Tetragonal La2SbF2Cl from first principles

This crystal was modelled from La2AsF2Cl (P4mm; itself made from LaSF by substitution) by replacing As by Sb.

The geometry is from PBE (our DFT code, 420 eV cutoff) under symmetry constraints. Single-point runs followed with the hybrid HSE06 (VASP). Values from the machine-learned potential PET-MAD-S 1.6 and r2SCAN (our DFT code) follow a separate relaxation.

Computing times, on virtual CPUs of a shared Intel Xeon (Granite Rapids) server
Method | k-points | One run
PBE (our DFT code) | 6×6×4 | 41 s on 1 CPU
r2SCAN (our DFT code) | 6×6×4 | 36 s on 1 CPU
HSE06 (VASP) | 3×3×2 | not given
PET-MAD-S 1.6 | n/a | under 1 s on 1 CPU
One run is the wall time to compute the 6-atom cell from scratch, at fixed geometry with those k-points, plus any analysis of its bands, orbitals and charges, which differs between methods.

The crystal is tetragonal (P4mm). Its primitive cell in POSCAR format:
La2SbF2Cl
1.0
4.368 0 0
0 4.368 0
0 0 7.1116
F Cl Sb La
2 1 1 2
Direct
0.5 0 0.9671
0 0.5 0.9671
0.5 0.5 0.6674
0 0 0.3572
0 0 0.8086
0.5 0.5 0.2326

Property | PBE | HSE06 | PET-MAD-S 1.6 | r2SCAN
Band gap (eV) | 0.24 | 0.69 | n/a | 0.49
Formation energy (eV/atom) | −2.678 | n/a | −3.046 | −3.005
Volume per atom (Å³) | 22.61 | n/a | 22.23 | 22.23
Harmonic-mean electron mass (m_e) | n/a | n/a | n/a | 0.245
Highest TO phonon at Γ (cm⁻¹) | 267 | n/a | 285 | 285

The PBE gap is so narrow that the bands may be crossed or inverted.

At 0 K, PBE finds it unstable against strain, though r2SCAN finds no imaginary vibration at the zone centre.